Relaxed structures: Fe

Films of Fe with (001) faces were cut to different thicknesses. Each has the bulk's composition, and bare surfaces. The in-plane lattice was held at the bulk's, and all atoms relaxed.

The (001) surface of Fe (Im-3m), 12.5 Å film, spin-polarized, relaxed in PBEsol (VASP):
9
Lattice="2.7868 0 0 0 2.7868 0 0 0 24.1472" pbc="T T F"
Fe 1.393 1.393 6.507
Fe 0 0 7.872
Fe 1.393 1.393 9.298
Fe 0 0 10.682
Fe 1.393 1.393 12.074
Fe 0 0 13.465
Fe 1.393 1.393 14.849
Fe 0 0 16.275
Fe 1.393 1.393 17.64
